Relaxed structures: Ba2Mg3Si4

The amount of Al in Ba2Mg3Si4 was varied, by putting it in place of one Mg atom (site 2 of 3) in cells of 36 and 18 atoms. In each cell the atoms and the lattice relaxed.

Ba2Mg3Si4 (C2/m), relaxed in r2SCAN:
{"group": "C2/m", "cell": {"a": 12.083, "b": 4.63, "c": 15.683, "beta": 94.95}, "sites": [["Ba", "4i", 0.0595, 0, 0.3654], ["Ba", "4i", 0.1585, 0, 0.0898], ["Mg", "4i", 0.1041, 0, 0.8448], ["Mg", "4i", 0.1613, 0.5, 0.7051], ["Mg", "4i", 0.2192, 0, 0.5689], ["Si", "4i", 0.0244, 0.5, 0.2046], ["Si", "4i", 0.0593, 0.5, 0.9424], ["Si", "4i", 0.0992, 0.5, 0.5297], ["Si", "4i", 0.2215, 0.5, 0.2543]]}

Ba2Mg3Si4 (C2/m), relaxed in PBEsol:
{"group": "C2/m", "cell": {"a": 12.016, "b": 4.569, "c": 15.518, "beta": 95.03}, "sites": [["Ba", "4i", 0.0589, 0, 0.3654], ["Ba", "4i", 0.1573, 0, 0.0905], ["Mg", "4i", 0.1069, 0, 0.8461], ["Mg", "4i", 0.1623, 0.5, 0.705], ["Mg", "4i", 0.22, 0, 0.569], ["Si", "4i", 0.0236, 0.5, 0.2046], ["Si", "4i", 0.061, 0.5, 0.9432], ["Si", "4i", 0.0984, 0.5, 0.529], ["Si", "4i", 0.2194, 0.5, 0.2538]]}

Ba2Mg3Si4 (C2/m), relaxed in r2SCAN+rVV10:
{"group": "C2/m", "cell": {"a": 12.049, "b": 4.614, "c": 15.637, "beta": 94.95}, "sites": [["Ba", "4i", 0.0594, 0, 0.3654], ["Ba", "4i", 0.1586, 0, 0.0898], ["Mg", "4i", 0.1044, 0, 0.8451], ["Mg", "4i", 0.1614, 0.5, 0.705], ["Mg", "4i", 0.2193, 0, 0.5689], ["Si", "4i", 0.0242, 0.5, 0.2047], ["Si", "4i", 0.0597, 0.5, 0.9426], ["Si", "4i", 0.0991, 0.5, 0.5297], ["Si", "4i", 0.2213, 0.5, 0.2543]]}

Ba2Mg3Si4 (C2/m), relaxed in HSE06:
{"group": "C2/m", "cell": {"a": 12.047, "b": 4.623, "c": 15.637, "beta": 95.06}, "sites": [["Ba", "4i", 0.059, 0, 0.3654], ["Ba", "4i", 0.1574, 0, 0.0903], ["Mg", "4i", 0.1054, 0, 0.8458], ["Mg", "4i", 0.1616, 0.5, 0.7055], ["Mg", "4i", 0.2195, 0, 0.569], ["Si", "4i", 0.0241, 0.5, 0.2046], ["Si", "4i", 0.0598, 0.5, 0.9428], ["Si", "4i", 0.0988, 0.5, 0.5296], ["Si", "4i", 0.2207, 0.5, 0.2539]]}

Al substituting for Mg (site 2 of 3) in Ba2Mg3Si4 (C2/m), 8.33% Al, relaxed in r2SCAN:
36
Lattice="-6.0617 2.3044 -0.0197 6.0572 6.9013 0.019 1.3206 -4.6023 -15.5322" pbc="T T T"
Si 0.519 -2.299 -14.635
Si 0.517 2.3 -14.645
Ba -2.946 -2.298 -14.151
Ba 3.115 -0.001 -14.137
Mg -0.155 0.001 -13.114
Mg 5.905 2.298 -13.096
Si 1.339 2.296 -12.351
Si 1.337 -2.302 -12.332
Si -2.405 0.01 -11.584
Si 3.65 2.294 -11.575
Mg -1.064 -2.305 -10.939
Mg -1.03 2.309 -10.949
Ba 1.559 -0.005 -9.831
Ba 1.567 4.605 -9.832
Mg -1.901 -0.001 -8.83
Mg 4.148 2.302 -8.829
Si -0.48 2.314 -8.222
Si 5.47 4.593 -8.141
Si -4.178 -0.067 -7.303
Si 1.871 2.361 -7.287
Mg -2.78 2.294 -6.681
Al 3.23 4.619 -6.694
Ba -0.24 -0.009 -5.688
Ba -0.245 4.614 -5.688
Mg 2.347 2.294 -4.583
Mg 2.364 6.908 -4.593
Si 3.704 4.596 -4.029
Si -2.34 2.306 -3.947
Si -0.027 2.301 -3.187
Si -0.03 6.91 -3.214
Mg 1.453 4.605 -2.45
Mg -4.597 2.303 -2.437
Ba -1.807 4.605 -1.413
Ba 4.248 6.902 -1.395
Si 0.793 2.301 -0.898
Si 0.781 6.904 -0.913

Al substituting for Mg (site 2 of 3) in Ba2Mg3Si4 (C2/m), 8.33% Al, relaxed in PBEsol:
36
Lattice="-6.0103 2.2752 -0.0128 6.0087 6.8213 0.0125 1.325 -4.5479 -15.38" pbc="T T T"
Si 0.509 -2.273 -14.504
Si 0.509 2.271 -14.512
Ba -2.919 -2.272 -13.998
Ba 3.09 -0.001 -13.991
Mg -0.17 0 -13.007
Mg 5.84 2.272 -12.997
Si 1.331 -2.273 -12.216
Si 1.334 2.272 -12.233
Si -2.391 0.008 -11.471
Si 3.616 2.269 -11.468
Mg -1.046 -2.277 -10.828
Mg -1.02 2.279 -10.839
Ba 1.542 -0.002 -9.74
Ba 1.546 4.548 -9.74
Mg -1.882 0.002 -8.741
Mg 4.12 2.271 -8.742
Si -0.457 2.284 -8.134
Si 5.461 4.54 -8.059
Si -4.166 -0.065 -7.235
Si 1.853 2.336 -7.22
Mg -2.756 2.271 -6.621
Al 3.213 4.555 -6.629
Ba -0.218 -0.006 -5.626
Ba -0.225 4.556 -5.627
Mg 2.344 2.269 -4.537
Mg 2.355 6.826 -4.546
Si 3.705 4.544 -3.99
Si -2.297 2.277 -3.903
Si -0.014 2.271 -3.153
Si -0.016 6.827 -3.176
Mg -4.524 2.275 -2.384
Mg 1.481 4.551 -2.406
Ba -1.773 4.55 -1.409
Ba 4.232 6.82 -1.396
Si 0.81 2.277 -0.878
Si 0.802 6.822 -0.89

Al substituting for Mg (site 2 of 3) in Ba2Mg3Si4 (C2/m), 8.33% Al, relaxed in r2SCAN+rVV10:
36
Lattice="-6.0435 2.2963 -0.0206 6.0393 6.8779 0.02 1.314 -4.5868 -15.4916" pbc="T T T"
Si 0.51 -2.292 -14.599
Si 0.507 2.291 -14.608
Ba -2.939 -2.291 -14.116
Ba 3.104 -0.001 -14.101
Mg -0.16 0.001 -13.083
Mg 5.881 2.29 -13.063
Si 1.327 -2.293 -12.3
Si 1.328 2.29 -12.319
Si -2.403 0.01 -11.555
Si 3.631 2.287 -11.545
Mg -1.062 -2.298 -10.911
Mg -1.03 2.301 -10.921
Ba 1.554 -0.005 -9.805
Ba 1.565 4.589 -9.805
Mg -1.897 0.001 -8.81
Mg 4.135 2.293 -8.807
Si -0.48 2.306 -8.202
Si 5.456 4.577 -8.122
Si -4.169 -0.064 -7.284
Si 1.863 2.351 -7.266
Mg -2.776 2.288 -6.664
Al 3.219 4.6 -6.675
Ba -0.245 -0.008 -5.674
Ba -0.245 4.597 -5.672
Mg 2.341 2.286 -4.57
Mg 2.356 6.885 -4.579
Si 3.696 4.581 -4.016
Si -2.328 2.298 -3.937
Si -0.023 2.292 -3.179
Si -0.027 6.886 -3.205
Mg -4.58 2.295 -2.429
Mg 1.453 4.589 -2.439
Ba -1.803 4.589 -1.409
Ba 4.235 6.878 -1.39
Si 0.796 2.294 -0.893
Si 0.784 6.881 -0.908

Al substituting for Mg (site 2 of 3) in Ba2Mg3Si4 (C2/m), 8.33% Al, relaxed in HSE06:
36
Lattice="-6.0462 2.304 -0.0127 6.0384 6.8915 0.0107 1.3372 -4.5954 -15.4769" pbc="T T T"
Si 0.531 -2.293 -14.587
Si 0.524 2.3 -14.599
Ba -2.935 -2.293 -14.09
Ba 3.109 0.001 -14.084
Mg -0.151 0.003 -13.078
Mg 5.892 2.295 -13.065
Si 1.346 -2.299 -12.288
Si 1.344 2.294 -12.309
Si -2.392 0.014 -11.545
Si 3.643 2.293 -11.544
Mg -1.047 -2.301 -10.901
Mg -1.016 2.311 -10.914
Ba 1.568 -0.003 -9.799
Ba 1.582 4.6 -9.797
Mg -1.881 0.004 -8.8
Mg 4.153 2.3 -8.807
Si -0.46 2.316 -8.188
Si 5.475 4.591 -8.108
Si -4.165 -0.07 -7.279
Si 1.874 2.359 -7.266
Mg -2.767 2.292 -6.65
Al 3.227 4.612 -6.669
Ba -0.24 -0.007 -5.668
Ba -0.238 4.608 -5.667
Mg 2.347 2.285 -4.562
Mg 2.359 6.904 -4.574
Si 3.701 4.59 -4.018
Si -2.32 2.304 -3.922
Si -0.02 2.3 -3.175
Si -0.032 6.905 -3.208
Mg -4.573 2.302 -2.413
Mg 1.459 4.601 -2.434
Ba -1.789 4.599 -1.412
Ba 4.248 6.893 -1.402
Si 0.797 2.298 -0.889
Si 0.778 6.896 -0.91

Al substituting for Mg (site 2 of 3) in Ba2Mg3Si4 (C2/m), 16.7% Al, relaxed in r2SCAN:
18
Lattice="0 -4.5721 0.0003 6.0915 2.286 0.0475 -1.253 -0.0012 15.4623" pbc="T T T"
Si 5.282 -0.001 0.935
Ba 1.798 0.001 1.4
Mg 4.603 -2.287 2.465
Si 0.007 -2.285 3.194
Si 2.328 -2.287 3.944
Mg 3.69 -0.001 4.618
Ba 0.273 -0.002 5.728
Mg 2.864 -2.287 6.697
Si 4.201 -0.001 7.366
Si 0.664 -2.288 8.252
Al 2.04 -0.001 8.833
Ba 4.587 -2.285 9.818
Mg 1.132 -2.286 10.893
Si 2.492 -0.001 11.489
Si 4.819 -0.001 12.304
Mg 0.212 0 13.02
Ba 3.019 -2.287 14.082
Si -0.465 -2.287 14.555

Al substituting for Mg (site 2 of 3) in Ba2Mg3Si4 (C2/m), 16.7% Al, relaxed in PBEsol:
18
Lattice="-0.0004 -4.5199 -0.0001 6.0242 2.2605 0.0298 -1.2833 0.0001 15.3142" pbc="T T T"
Si 5.203 -0.001 0.896
Ba 1.767 0.001 1.391
Mg 4.521 -2.26 2.402
Si -0.001 -2.258 3.155
Si 2.283 -2.261 3.903
Mg 3.649 -0.001 4.566
Ba 0.246 -0.002 5.657
Mg 2.819 -2.261 6.629
Si 4.181 -0.002 7.3
Si 0.587 -2.259 8.149
Al 1.974 0 8.738
Ba 4.51 -2.257 9.726
Mg 1.079 -2.259 10.785
Si 2.441 0.001 11.365
Si 4.73 0.001 12.174
Mg 0.201 0.001 12.914
Ba 2.956 -2.259 13.919
Si -0.479 -2.259 14.427

Al substituting for Mg (site 2 of 3) in Ba2Mg3Si4 (C2/m), 16.7% Al, relaxed in r2SCAN+rVV10:
18
Lattice="-0.0002 -4.5586 0.0003 6.0663 2.2796 0.0439 -1.2567 -0.001 15.4215" pbc="T T T"
Si 5.256 -0.001 0.927
Ba 1.793 0 1.394
Mg 4.582 -2.28 2.45
Si 0.006 -2.279 3.185
Si 2.319 -2.28 3.934
Mg 3.677 0 4.604
Ba 0.266 -0.002 5.707
Mg 2.849 -2.28 6.678
Si 4.188 -0.001 7.346
Si 0.646 -2.281 8.225
Al 2.021 0 8.808
Ba 4.562 -2.278 9.794
Mg 1.117 -2.279 10.863
Si 2.473 0 11.456
Si 4.792 0 12.269
Mg 0.206 0 12.99
Ba 2.996 -2.28 14.042
Si -0.465 -2.28 14.519

Al substituting for Mg (site 2 of 3) in Ba2Mg3Si4 (C2/m), 16.7% Al, relaxed in HSE06:
18
Lattice="0.0014 -4.5697 0.0005 6.0622 2.283 0.0306 -1.2894 -0.0012 15.405" pbc="T T T"
Si 5.25 -0.002 0.91
Ba 1.776 0 1.396
Mg 4.569 -2.287 2.428
Si 0.003 -2.284 3.181
Si 2.312 -2.286 3.92
Mg 3.67 -0.002 4.588
Ba 0.259 -0.001 5.696
Mg 2.844 -2.285 6.662
Si 4.19 0 7.345
Si 0.621 -2.291 8.203
Al 2 -0.003 8.798
Ba 4.535 -2.286 9.776
Mg 1.086 -2.286 10.851
Si 2.443 -0.001 11.437
Si 4.755 -0.003 12.24
Mg 0.18 -0.001 12.979
Ba 2.975 -2.287 14.011
Si -0.501 -2.286 14.503
